Relaxed structures: Ni5Co2Sn

In Ni5Co2Sn, every Ni atom was replaced by Fe, Pd or Pt. Each began in the structure of Ni5Co2Sn, and the atoms and the lattice relaxed within its symmetry.

Ni5Co2Sn (I4/mmm), spin-polarized, relaxed in r2SCAN:
{"group": "I4/mmm", "cell": {"a": 3.587, "c": 14.468}, "sites": [["Co", "4e", 0, 0, 0.2489], ["Ni", "2a", 0, 0, 0], ["Ni", "8g", 0, 0.5, 0.134], ["Sn", "2b", 0, 0, 0.5]]}

Ni5Co2Sn (I4/mmm), spin-polarized, relaxed in HSE06:
{"group": "I4/mmm", "cell": {"a": 3.648, "c": 14.508}, "sites": [["Co", "4e", 0, 0, 0.2504], ["Ni", "2a", 0, 0, 0], ["Ni", "8g", 0, 0.5, 0.1291], ["Sn", "2b", 0, 0, 0.5]]}

Fe5Co2Sn (I4/mmm), spin-polarized, relaxed in PBEsol:
{"group": "I4/mmm", "cell": {"a": 3.857, "c": 12.929}, "sites": [["Co", "4e", 0, 0, 0.2511], ["Fe", "2a", 0, 0, 0], ["Fe", "8g", 0, 0.5, 0.1374], ["Sn", "2b", 0, 0, 0.5]]}

Fe5Co2Sn (I4/mmm), spin-polarized, relaxed in HSE06:
{"group": "I4/mmm", "cell": {"a": 4.126, "c": 12.505}, "sites": [["Co", "4e", 0, 0, 0.2495], ["Fe", "2a", 0, 0, 0], ["Fe", "8g", 0, 0.5, 0.1376], ["Sn", "2b", 0, 0, 0.5]]}

Pd5Co2Sn (I4/mmm), spin-polarized, relaxed in PBEsol:
{"group": "I4/mmm", "cell": {"a": 3.899, "c": 14.973}, "sites": [["Co", "4e", 0, 0, 0.2495], ["Pd", "2a", 0, 0, 0], ["Pd", "8g", 0, 0.5, 0.1367], ["Sn", "2b", 0, 0, 0.5]]}

Pd5Co2Sn (I4/mmm), spin-polarized, relaxed in HSE06:
{"group": "I4/mmm", "cell": {"a": 4.011, "c": 15.001}, "sites": [["Co", "4e", 0, 0, 0.2493], ["Pd", "2a", 0, 0, 0], ["Pd", "8g", 0, 0.5, 0.1337], ["Sn", "2b", 0, 0, 0.5]]}

Pt5Co2Sn (I4/mmm), spin-polarized, relaxed in PBEsol:
{"group": "I4/mmm", "cell": {"a": 3.902, "c": 15.27}, "sites": [["Co", "4e", 0, 0, 0.2487], ["Pt", "2a", 0, 0, 0], ["Pt", "8g", 0, 0.5, 0.1375], ["Sn", "2b", 0, 0, 0.5]]}

Pt5Co2Sn (I4/mmm), spin-polarized, relaxed in HSE06:
{"group": "I4/mmm", "cell": {"a": 3.966, "c": 15.42}, "sites": [["Co", "4e", 0, 0, 0.2497], ["Pt", "2a", 0, 0, 0], ["Pt", "8g", 0, 0.5, 0.1335], ["Sn", "2b", 0, 0, 0.5]]}

Pt5Co2Sn (I4/mmm), held on the lattice of Ni5Co2Sn, spin-polarized, relaxed in r2SCAN:
{"group": "I4/mmm", "cell": {"a": 3.587, "c": 14.467}, "sites": [["Co", "4e", 0, 0, 0.2494], ["Pt", "2a", 0, 0, 0], ["Pt", "8g", 0, 0.5, 0.1364], ["Sn", "2b", 0, 0, 0.5]]}

Pt5Co2Sn (I4/mmm), held on the lattice of Ni5Co2Sn, spin-polarized, relaxed in PBEsol:
{"group": "I4/mmm", "cell": {"a": 3.579, "c": 14.289}, "sites": [["Co", "4e", 0, 0, 0.2492], ["Pt", "2a", 0, 0, 0], ["Pt", "8g", 0, 0.5, 0.1367], ["Sn", "2b", 0, 0, 0.5]]}

Pt5Co2Sn (I4/mmm), held on the lattice of Ni5Co2Sn, spin-polarized, relaxed in HSE06:
{"group": "I4/mmm", "cell": {"a": 3.673, "c": 14.24}, "sites": [["Co", "4e", 0, 0, 0.2501], ["Pt", "2a", 0, 0, 0], ["Pt", "8g", 0, 0.5, 0.1351], ["Sn", "2b", 0, 0, 0.5]]}
